Relaxed structures: Nb3VC2N2

The amount of Bi in Nb3VC2N2 was varied, by putting it in place of one Nb atom (next to 3 C and 2 N) in cells of 32 and 16 atoms. In each cell the atoms and the lattice relaxed.

Bi substituting for Nb (next to 3 C and 2 N) in Nb3VC2N2 (P-6m2), 8.33% Bi, relaxed in PBE (VASP):
{"group": "P3m1", "cell": {"a": 7.329, "c": 8.763}, "sites": [["Bi", "1a", 0, 0, 0.9597], ["C", "1c", "2/3", "1/3", 0.4784], ["C", "1c", "2/3", "1/3", 0.9632], ["C", "3d", 0.1665, 0.333, 0.4797], ["C", "3d", 0.1786, 0.3571, 0.9643], ["N", "1a", 0, 0, 0.2337], ["N", "1a", 0, 0, 0.7104], ["N", "3d", 0.0004, 0.5002, 0.2228], ["N", "3d", 0.5001, 0.0002, 0.7196], ["Nb", "1a", 0, 0, 0.482], ["Nb", "1c", "2/3", "1/3", 0.2181], ["Nb", "3d", 0.0001, 0.5, 0.9623], ["Nb", "3d", 0.1692, 0.3384, 0.2333], ["Nb", "3d", 0.5011, 0.0022, 0.4785], ["V", "1c", "2/3", "1/3", 0.7238], ["V", "3d", 0.1768, 0.3536, 0.7096]]}

Bi substituting for Nb (next to 3 C and 2 N) in Nb3VC2N2 (P-6m2), 16.7% Bi, spin-polarized, relaxed in PBE (VASP):
16
Lattice="3.5874 0 0 -1.7937 3.1068 0 0 0 20.4109" pbc="T T T"
C 0 0 1.072
Nb 0 0 3.238
N 1.794 1.036 3.297
C 0 0 5.521
Nb 1.794 1.036 5.533
V 0 0 7.62
N 1.794 1.036 7.638
C 0 0 9.747
Nb 1.794 1.036 9.714
Nb 0 0 11.989
N 1.794 1.036 11.967
C 0 0 14.202
Nb 1.794 1.036 14.198
V 0 0 16.17
N 1.794 1.036 16.337
Bi 1.794 1.036 20.351
